GaAlBNAs2 (Cm)

GaAlBNAs2 was built from GaB2NAs2 (P3m1; itself made from BAs by substitution) by replacing 50% of the B by Al in an ordered pattern.

We optimised the atoms and lattice with plane-wave PBEsol, keeping the symmetry. For comparison we relaxed it with the hybrid HSE06, the machine-learned potential PET-MAD-S 1.6 and r2SCAN.

Computing times, on virtual CPUs of a shared AMD EPYC server
Method | k-points | One run
PBEsol | 10×10×10 | 2.7 min on 2 CPUs
r2SCAN | 10×10×10 | 3 min on 2 CPUs
HSE06 | 10×10×10 | 2.4 min on 16 CPUs
HSE12 | 10×10×10 | 2.8 min on 16 CPUs
PET-MAD-S 1.6 | n/a | under 1 s on 1 CPU
One run is the wall time to compute the 12-atom cell from scratch, at fixed geometry with those k-points, plus any analysis of its bands, orbitals and charges, which differs between methods.

A machine-learned potential finds that this structure, once disturbed, distorts and gains at least 8 meV per atom. HSE06 tends to make a metal's bands too wide and its moments too large, so a GGA is often nearer to measurement. The density of states is a broadened average over interpolated bands, and can be 20% or more from the value at the Fermi level itself.

The crystal is monoclinic (Cm). Its primitive cell in extended XYZ format, in Å:
12
Lattice="-3.4735 0 0 0 6.2843 0.0932 1.7368 -3.2737 -8.6926" pbc="T T T"
B -1.737 3.118 -6.444
B 0 1.975 -1.026
Al 0 -0.058 -6.603
Al -1.737 5.189 -0.913
N -1.737 -1.05 -2.879
N 0 1.934 -2.553
Ga 0 4.153 -3.259
Ga -1.737 1.014 -3.245
As -1.737 -3.127 -8.641
As -1.737 2.91 -0.289
As 0 3.996 -5.692
As -1.737 1.219 -5.683

Method | Formation energy (eV/atom) | Volume per atom (Å³) | Bulk modulus (GPa) | Density of states within 0.4 eV of E_F (states/eV per atom)
PBEsol | −0.146 | 15.72 | n/a | 0.08
HSE06 | −0.195 | 15.75 | n/a | 0.03
PET-MAD-S 1.6 | −0.220 | 15.80 | 93 | n/a
r2SCAN | −0.229 | 15.84 | n/a | 0.05

It has no band gap in PBEsol. It has none in HSE06 or HSE12 either.

At 0 K, PET-MAD-S 1.6 finds no imaginary vibration in a supercell of 24 atoms.